Relaxed structures: Ba2TlNbO6

In Ba2TlNbO6, every Tl atom was replaced by Ga, In or Bi. Each began in the structure of Ba2TlNbO6, and the atoms and the lattice relaxed within its symmetry.

Ba2GaNbO6 (Fm-3m), relaxed in HSE06 (VASP):
{"group": "Fm-3m", "cell": {"a": 8.043}, "sites": [["Ba", "8c", 0.25, 0.25, 0.25], ["Ga", "4a", 0, 0, 0], ["Nb", "4b", 0, 0, 0.5], ["O", "24e", 0, 0, 0.2526]]}

Ba2GaNbO6 (Fm-3m), relaxed in PBEsol (VASP):
{"group": "Fm-3m", "cell": {"a": 8.026}, "sites": [["Ba", "8c", 0.25, 0.25, 0.25], ["Ga", "4a", 0, 0, 0], ["Nb", "4b", 0, 0, 0.5], ["O", "24e", 0, 0, 0.2518]]}

Ba2InNbO6 (Fm-3m), relaxed in HSE06 (VASP):
{"group": "Fm-3m", "cell": {"a": 8.283}, "sites": [["Ba", "8c", 0.25, 0.25, 0.25], ["In", "4a", 0, 0, 0], ["Nb", "4b", 0, 0, 0.5], ["O", "24e", 0, 0, 0.261]]}

Ba2BiNbO6 (I4/m), relaxed in HSE06 (VASP):
{"group": "I4/m", "cell": {"a": 6.011, "c": 8.641}, "sites": [["Ba", "4d", 0, 0.5, 0.25], ["Bi", "2a", 0, 0, 0], ["Nb", "2b", 0, 0, 0.5], ["O", "4e", 0, 0, 0.2699], ["O", "8h", 0.1819, 0.724, 0.5]]}

Ba2BiNbO6 (I4/m), held on the lattice of Ba2TlNbO6, relaxed in HSE06 (VASP):
{"group": "I4/m", "cell": {"a": 5.916, "c": 8.441}, "sites": [["Ba", "4d", 0, 0.5, 0.25], ["Bi", "2a", 0, 0, 0], ["Nb", "2b", 0, 0, 0.5], ["O", "4e", 0, 0, 0.2685], ["O", "8h", 0.1795, 0.7199, 0.5]]}

Ba2BiNbO6 (I4/m), held on the lattice of Ba2TlNbO6, relaxed in PBEsol (VASP):
{"group": "I4/m", "cell": {"a": 5.895, "c": 8.464}, "sites": [["Ba", "4d", 0, 0.5, 0.25], ["Bi", "2a", 0, 0, 0], ["Nb", "2b", 0, 0, 0.5], ["O", "4e", 0, 0, 0.2682], ["O", "8h", 0.1739, 0.714, 0.5]]}

Ba2BiNbO6 (I4/m), held on the lattice of Ba2TlNbO6, relaxed in r2SCAN (VASP):
{"group": "I4/m", "cell": {"a": 5.939, "c": 8.486}, "sites": [["Ba", "4d", 0, 0.5, 0.25], ["Bi", "2a", 0, 0, 0], ["Nb", "2b", 0, 0, 0.5], ["O", "4e", 0, 0, 0.2682], ["O", "8h", 0.1797, 0.7194, 0.5]]}
